Crystal record: K2Li2AsF (R3m)

K2Li2AsF was built from K2Li2AsCl (R3m; itself made from Li2S by substitution) by replacing Cl by F.

How was it computed?
The geometry is from PBEsol (420 eV cutoff) under symmetry constraints. Single-point runs followed with the hybrid B3LYP+D3(BJ). Values from the machine-learned potential SevenNet-l3i5 and r2SCAN follow a separate relaxation.

Computing times, on virtual CPUs of a shared Intel Xeon (Granite Rapids) server
Method | k-points | One run
PBEsol | 6×6×6 | 33 s on 1 CPU
r2SCAN | 6×6×6 | 29 s on 1 CPU
B3LYP+D3(BJ) | 3×3×3 | 59 s on 1 CPU
SevenNet-l3i5 | n/a | under 1 s on 1 CPU
One run is the wall time to compute the 6-atom cell from scratch, at fixed geometry with those k-points, plus any analysis of its bands, orbitals and charges, which differs between methods.

A machine-learned potential finds that this structure, once disturbed, distorts and gains at least 234 meV per atom.

Where are the atoms?
data_K2Li2AsF
_symmetry_space_group_name_H-M 'R3m'
_symmetry_Int_Tables_number 160
_cell_length_a 4.897
_cell_length_b 4.897
_cell_length_c 23.314
_cell_angle_alpha 90
_cell_angle_beta 90
_cell_angle_gamma 120
loop_
_atom_site_label
_atom_site_fract_x
_atom_site_fract_y
_atom_site_fract_z
Li1 0 0 0.3479
Li2 0 0 0.8957
F1 0 0 0.5077
K1 0 0 0.1322
K2 0 0 0.6166
As1 0 0 0

What is known of its stability?
At 0 K, PBEsol finds it unstable, with imaginary vibration at the zone centre (down to 138i cm⁻¹).

What does the calculation predict?
Method | Band gap (eV) | Formation energy (eV/atom) | Volume per atom (Å³) | Highest TO phonon at Γ (cm⁻¹)
PBEsol | 0.00 | −0.911 | 26.89 | 374
B3LYP+D3(BJ) | 0.86 | n/a | n/a | n/a
SevenNet-l3i5 | n/a | −0.969 | 27.84 | 427
r2SCAN | 0.29 | −1.045 | 27.52 | n/a

It has no band gap in PBEsol.